Ni2AsI (P-6m2)

The starting structure is that of MnTe (P6_3/mmc), with Mn replaced by Ni and Te replaced by equal parts of As and I in one ordered arrangement.

PBE: plane-wave DFT (GPAW), gave the structure
PET-OMat-S: machine-learned potential, relaxed for itself

Computing times, on virtual CPUs of a shared server
Method | k-points | One run
PBE (GPAW) | 12×12×7 | 6 min on 2 CPUs
PET-OMat-S | n/a | under 1 s on 1 CPU
One run is the wall time to compute the 4-atom cell from scratch, at fixed geometry with those k-points, plus any analysis of its bands, orbitals and charges, which differs between methods.

The density of states is a broadened average over interpolated bands, and can be 20% or more from the value at the Fermi level itself. The properties listed below are for a state with no moment on Ni. The formation energy's elemental references include the I2 molecule. The Fermi velocity is from interpolated bands, which at times puts it 10 to 20% too low.

Property | PBE | PET-OMat-S
Formation energy (eV/atom) | 0.009 | −0.017
Volume per atom (Å³) | 18.22 | 17.87
Bulk modulus (GPa) | n/a | 79
Density of states at E_F (states/eV per atom) | 0.68 | n/a
Shear modulus (GPa) | n/a | 17
Debye temperature from elasticity (K) | n/a | 196
Highest phonon at Γ (cm⁻¹) | n/a | 237
Mean Fermi velocity (10⁵ m/s) | 3.7 | n/a

It has no band gap in PBE. Local-orbital LDA in the program SIESTA disagrees on the bulk modulus, giving 107 GPa.

At 0 K, local-orbital LDA in the program SIESTA finds no imaginary vibration at the zone centre.

The crystal is hexagonal (P-6m2). Its primitive cell in POSCAR format:
Ni2AsI
1.0
3.7337 0 0
-1.8668 3.2334 0
0 0 6.036
Ni As I
2 1 1
Direct
0.6667 0.3333 0.6962
0.6667 0.3333 0.3038
0.3333 0.6667 0.5
0 0 0